Zn4GaSi (Pmmm)

This crystal was modelled from Zn4GaAl (Pmmm) by replacing Al by Si.

We optimised the atoms and lattice with plane-wave r2SCAN, keeping the symmetry. For comparison we relaxed it with PBEsol.

Computing times, on virtual CPUs of a shared AMD EPYC server
Method | k-points | One run
r2SCAN | 14×10×5 | 40 s on 1 CPU
PBEsol | 14×10×5 | 30 s on 1 CPU
r2SCAN+SOC | 14×10×5 | 49 s on 2 CPUs
HSE06 | 11×8×4 | 42 s on 4 CPUs
One run is the wall time to compute the 6-atom cell from scratch, at fixed geometry with those k-points, plus any analysis of its bands, orbitals and charges, which differs between methods.

The plasma energy is the unscreened one, from the bands' slopes on the Fermi surface, which was sampled on a fine grid of its own, and not on the k-mesh. It is not the plasmon's energy, which is shifted by transitions between bands. Among metals that have been measured, Drude fits to optical data mostly come within 10% of such values for simple and noble metals. They are up to about 40% lower for transition metals and their compounds, and lower still for strongly correlated ones. The mean over directions is a root mean square. The product ρλ of resistivity and mean free path follows from the Fermi surface alone, which was sampled on a fine grid of its own, and not on the k-mesh. It assumes one mean free path λ for all electrons, and gives neither ρ nor λ by itself. The smaller it is, the less resistivity a thin film's or wire's surfaces add. As a guide to real films it is rough: among metals that have been measured, fits to resistivity against thickness match it for some, and are larger for most, at times tenfold. The mean over directions is a harmonic one.

The crystal is orthorhombic (Pmmm). Its primitive cell in POSCAR format:
Zn4GaSi
1.0
2.6703 0 0
0 3.891 0
0 0 8.6713
Si Zn Ga
1 4 1
Direct
0.5 0.5 0.5
0 0 0.3355
0 0 0.6645
0.5 0.5 0.1748
0.5 0.5 0.8252
0 0 0

Property | r2SCAN | PBEsol
Formation energy (eV/atom) | 0.189 | 0.120
Volume per atom (Å³) | 15.02 | 14.86
Drude plasma energy (mean over directions), in eV | 10.50 | 10.54
Resistivity times mean free path, ρλ (mean over directions), in 10⁻¹⁶ Ω m² | 6.64 | 6.33

It has no band gap in r2SCAN. It has none in HSE06 either. The machine-learned potential PET-OMat-S has no result, as it relaxes the crystal to another structure.

At 0 K, PBEsol finds an imaginary vibration in a supercell of 180 atoms, which may only come from too few k-points. In r2SCAN it is unstable against its elements.